Relaxed structures: Mn5B2Si

In Mn5B2Si, every Si atom was replaced by Ga or Sn. Each began in the structure of Mn5B2Si, and the atoms and the lattice relaxed within its symmetry.

Mn5B2Si (I4/mcm), spin-polarized, relaxed in PBEsol (GPAW):
{"group": "I4/mcm", "cell": {"a": 5.499, "c": 10.134}, "sites": [["B", "8h", 0.1243, 0.3757, 0], ["Mn", "4c", 0, 0, 0], ["Mn", "16l", 0.1628, 0.3372, 0.3619], ["Si", "4a", 0, 0, 0.25]]}

Mn5B2Ga (I4/mcm), held on the lattice of Mn5B2Si, spin-polarized, relaxed in PBEsol (GPAW):
{"group": "I4/mcm", "cell": {"a": 5.499, "c": 10.134}, "sites": [["B", "8h", 0.1315, 0.3685, 0], ["Ga", "4a", 0, 0, 0.25], ["Mn", "4c", 0, 0, 0], ["Mn", "16l", 0.1571, 0.3429, 0.3661]]}
